Relaxed structures: HgTe

A uniaxial stress strained HgTe along [0001]. Positive strain is tensile. The atoms and the rest of the lattice relaxed, so that the only stress is the imposed one.

HgTe (P3221), relaxed in HSE06 (VASP):
{"group": "P3_221", "cell": {"a": 4.73, "c": 10.341}, "sites": [["Hg", "3a", 0, 0.3052, "1/3"], ["Te", "3b", 0, 0.4966, "5/6"]]}

HgTe (P3221), relaxed in LDA (GPAW):
{"group": "P3_221", "cell": {"a": 4.432, "c": 10.063}, "sites": [["Hg", "3a", 0, 0.3614, "1/3"], ["Te", "3b", 0, 0.4512, "5/6"]]}

HgTe (P3221), relaxed in LAK (VASP):
{"group": "P3_221", "cell": {"a": 4.986, "c": 10.722}, "sites": [["Hg", "3a", 0, 0.2536, "1/3"], ["Te", "3b", 0, 0.5255, "5/6"]]}

HgTe (P3221), -1.2% uniaxial strain along [0001], relaxed in HSE06 (VASP):
{"group": "P3_221", "cell": {"a": 4.744, "c": 10.218}, "sites": [["Hg", "3a", 0, 0.309, "1/3"], ["Te", "3b", 0, 0.4945, "5/6"]]}

HgTe (P3221), -1.2% uniaxial strain along [0001], relaxed in PBEsol (VASP):
{"group": "P3_221", "cell": {"a": 4.54, "c": 10.045}, "sites": [["Hg", "3a", 0, 0.3585, "1/3"], ["Te", "3b", 0, 0.4576, "5/6"]]}

HgTe (P3221), -1.2% uniaxial strain along [0001], relaxed in r2SCAN (VASP):
{"group": "P3_221", "cell": {"a": 4.693, "c": 10.263}, "sites": [["Hg", "3a", 0, 0.3151, "1/3"], ["Te", "3b", 0, 0.4855, "5/6"]]}

HgTe (P3221), -2.4% uniaxial strain along [0001], relaxed in HSE06 (VASP):
{"group": "P3_221", "cell": {"a": 4.764, "c": 10.094}, "sites": [["Hg", "3a", 0, 0.3116, "1/3"], ["Te", "3b", 0, 0.4932, "5/6"]]}

HgTe (P3221), -2.4% uniaxial strain along [0001], relaxed in PBEsol (VASP):
{"group": "P3_221", "cell": {"a": 4.563, "c": 9.923}, "sites": [["Hg", "3a", 0, 0.3593, "1/3"], ["Te", "3b", 0, 0.4574, "5/6"]]}

HgTe (P3221), -2.4% uniaxial strain along [0001], relaxed in r2SCAN (VASP):
{"group": "P3_221", "cell": {"a": 4.715, "c": 10.139}, "sites": [["Hg", "3a", 0, 0.3171, "1/3"], ["Te", "3b", 0, 0.4844, "5/6"]]}

HgTe (P3221), -3.6% uniaxial strain along [0001], relaxed in HSE06 (VASP):
{"group": "P3_221", "cell": {"a": 4.788, "c": 9.97}, "sites": [["Hg", "3a", 0, 0.3133, "1/3"], ["Te", "3b", 0, 0.4923, "5/6"]]}

HgTe (P3221), -3.6% uniaxial strain along [0001], relaxed in PBEsol (VASP):
{"group": "P3_221", "cell": {"a": 4.587, "c": 9.801}, "sites": [["Hg", "3a", 0, 0.3601, "1/3"], ["Te", "3b", 0, 0.4573, "5/6"]]}

HgTe (P3221), -3.6% uniaxial strain along [0001], relaxed in r2SCAN (VASP):
{"group": "P3_221", "cell": {"a": 4.739, "c": 10.014}, "sites": [["Hg", "3a", 0, 0.3184, "1/3"], ["Te", "3b", 0, 0.4838, "5/6"]]}

HgTe (P3221), -3.6% uniaxial strain along [0001], relaxed in LDA (GPAW):
{"group": "P3_221", "cell": {"a": 4.502, "c": 9.691}, "sites": [["Hg", "3a", 0, 0.3642, "1/3"], ["Te", "3b", 0, 0.4508, "5/6"]]}

HgTe (P3221), -3.6% uniaxial strain along [0001], relaxed in LAK (VASP):
{"group": "P3_221", "cell": {"a": 5.045, "c": 10.342}, "sites": [["Hg", "3a", 0, 0.2662, "1/3"], ["Te", "3b", 0, 0.5195, "5/6"]]}

HgTe (P3221), -3.6% uniaxial strain along [0001], other dimensions held, relaxed in HSE06 (VASP):
{"group": "P3_221", "cell": {"a": 4.73, "c": 9.97}, "sites": [["Hg", "3a", 0, 0.326, "1/3"], ["Te", "3b", 0, 0.4852, "5/6"]]}

HgTe (P3221), -3.6% uniaxial strain along [0001], other dimensions held, relaxed in PBEsol (VASP):
{"group": "P3_221", "cell": {"a": 4.518, "c": 9.801}, "sites": [["Hg", "3a", 0, 0.358, "1/3"], ["Te", "3b", 0, 0.4485, "5/6"]]}

HgTe (P3221), -3.6% uniaxial strain along [0001], other dimensions held, relaxed in r2SCAN (VASP):
{"group": "P3_221", "cell": {"a": 4.675, "c": 10.014}, "sites": [["Hg", "3a", 0, 0.3309, "1/3"], ["Te", "3b", 0, 0.4757, "5/6"]]}
